Relaxed structures: Fe2Pt2PdNi

Films of Fe2Pt2PdNi with (010) faces were cut to different thicknesses. Each has the bulk's composition, and bare surfaces. Indices refer to the conventional cell of the ordered crystal (Cm). The in-plane lattice was held at the bulk's, and all atoms relaxed.

Fe2Pt2PdNi (Cm), spin-polarized, relaxed in PBEsol:
{"group": "Cm", "cell": {"a": 8.227, "b": 3.798, "c": 5.271, "beta": 106.2}, "sites": [["Fe", "2a", 0.1711, 0.5, 0.3452], ["Fe", "2a", 0.4965, 0.5, 0.9901], ["Ni", "2a", 0.3326, 0, 0.6655], ["Pd", "2a", 0.166, 0.5, 0.8363], ["Pt", "2a", 0.0002, 0, 0.4981], ["Pt", "2a", 0.3335, 0, 0.1647]]}

Fe2Pt2PdNi (Cm), spin-polarized, relaxed in r2SCAN:
{"group": "Cm", "cell": {"a": 8.21, "b": 3.872, "c": 5.308, "beta": 104.42}, "sites": [["Fe", "2a", 0.1753, 0.5, 0.3531], ["Fe", "2a", 0.4922, 0.5, 0.9821], ["Ni", "2a", 0.3325, 0, 0.6655], ["Pd", "2a", 0.1639, 0.5, 0.84], ["Pt", "2a", 0.0021, 0, 0.4948], ["Pt", "2a", 0.3339, 0, 0.1644]]}

The (010) surface of Fe2Pt2PdNi (Cm), 3.8 Å film, spin-polarized, relaxed in PBEsol:
12
Lattice="5.2711 -0.0008 0 -2.2941 7.9006 0 0 0 14.8988" pbc="T T F"
Pd -1.07 6.627 6.373
Pt 1.472 3.916 6.549
Pt 4.058 1.318 6.565
Fe -1.112 3.929 6.634
Fe 1.584 6.541 6.631
Ni 1.363 1.368 6.699
Ni 0.216 5.319 8.2
Fe 2.731 2.591 8.268
Pt 2.911 5.268 8.334
Fe -2.259 7.88 8.264
Pt 0.325 7.866 8.35
Pd 0.077 2.677 8.525

The (010) surface of Fe2Pt2PdNi (Cm), 3.8 Å film, spin-polarized, relaxed in r2SCAN:
12
Lattice="5.3069 0.0893 0 -2.1746 7.9178 0 0 0 14.8988" pbc="T T F"
Pd -1.106 6.865 6.336
Fe -0.984 3.857 6.428
Pt 1.583 3.939 6.523
Fe 1.673 6.537 6.541
Pt 4.186 1.337 6.649
Ni 1.391 1.443 6.782
Ni 0.304 5.402 8.117
Pt 3.098 5.296 8.249
Fe 2.76 2.578 8.357
Pt 0.496 7.898 8.375
Fe -2.071 7.816 8.471
Pd -0.019 2.906 8.563

The (010) surface of Fe2Pt2PdNi (Cm), 5.7 Å film, spin-polarized, relaxed in PBEsol:
18
Lattice="5.2711 -0.0008 0 -2.2941 7.9006 0 0 0 16.7976" pbc="T T F"
Pt 4.016 1.286 6.544
Fe -1.13 3.931 6.495
Pt 1.522 3.962 6.535
Pd -1.051 6.586 6.47
Ni 1.36 1.363 6.634
Fe 1.586 6.551 6.598
Fe 0.056 0.067 8.399
Fe 2.662 2.55 8.399
Pd 0.03 2.719 8.399
Ni 0.256 5.289 8.399
Pt 2.943 5.252 8.399
Pt 0.332 7.863 8.399
Ni 1.36 1.363 10.163
Fe 1.586 6.551 10.2
Pt 4.016 1.286 10.254
Fe -1.13 3.931 10.303
Pt 1.522 3.962 10.263
Pd -1.051 6.586 10.327

The (010) surface of Fe2Pt2PdNi (Cm), 5.7 Å film, spin-polarized, relaxed in r2SCAN:
18
Lattice="5.3069 0.0893 0 -2.1746 7.9178 0 0 0 16.7976" pbc="T T F"
Fe -1.048 3.925 6.363
Pt 4.059 1.36 6.526
Pt 1.622 4.009 6.512
Pd -0.957 6.615 6.481
Fe 1.69 6.592 6.549
Ni 1.367 1.419 6.624
Fe 0.081 0.113 8.399
Fe 2.674 2.577 8.399
Pd -0.006 2.832 8.399
Pt 3.112 5.283 8.399
Ni 0.414 5.363 8.399
Pt 0.492 7.921 8.399
Ni 1.367 1.419 10.174
Fe 1.69 6.592 10.249
Pt 4.059 1.36 10.271
Pt 1.622 4.009 10.285
Pd -0.957 6.615 10.316
Fe -1.048 3.925 10.435

The (010) surface of Fe2Pt2PdNi (Cm), 7.6 Å film, spin-polarized, relaxed in PBEsol:
24
Lattice="5.2711 -0.0008 0 -2.2941 7.9006 0 0 0 18.6964" pbc="T T F"
Pt 4.026 1.316 6.529
Pt 1.493 3.943 6.529
Pd -1.041 6.582 6.468
Ni 1.375 1.353 6.62
Fe -1.136 3.921 6.571
Fe 1.583 6.57 6.609
Fe 0.053 0.043 8.317
Fe 2.691 2.58 8.35
Ni 0.233 5.278 8.343
Pd 0.076 2.661 8.439
Pt 2.886 5.259 8.38
Pt 0.353 7.894 8.4
Pt 4.033 1.308 10.317
Pt 1.5 3.944 10.296
Fe 1.544 6.53 10.347
Pd -1.071 6.612 10.257
Ni 1.38 1.328 10.354
Fe -1.094 3.993 10.38
Fe 2.73 2.62 12.087
Ni 0.228 5.303 12.077
Fe -2.283 7.872 12.125
Pd 0.106 2.632 12.229
Pt 2.879 5.266 12.168
Pt 0.346 7.893 12.167

The (010) surface of Fe2Pt2PdNi (Cm), 7.6 Å film, spin-polarized, relaxed in r2SCAN:
24
Lattice="5.3069 0.0893 0 -2.1746 7.9178 0 0 0 18.6964" pbc="T T F"
Fe -0.981 3.955 6.447
Pd -1.008 6.645 6.44
Pt 4.074 1.389 6.508
Pt 1.639 3.972 6.494
Fe 1.607 6.594 6.499
Ni 1.409 1.395 6.566
Fe 0.068 0.085 8.333
Ni 0.329 5.325 8.282
Fe 2.739 2.605 8.368
Pd 0.105 2.703 8.43
Pt 3.003 5.341 8.357
Pt 0.503 7.945 8.393
Pt 4.09 1.382 10.34
Pt 1.59 3.986 10.303
Fe 1.652 6.564 10.328
Pd -0.982 6.662 10.266
Ni 1.416 1.366 10.414
Fe -1.019 4.044 10.363
Ni 0.322 5.354 12.13
Fe 2.694 2.635 12.198
Pt 2.986 5.348 12.188
Fe -2.068 7.914 12.249
Pt 0.552 7.93 12.203
Pd 0.079 2.686 12.257
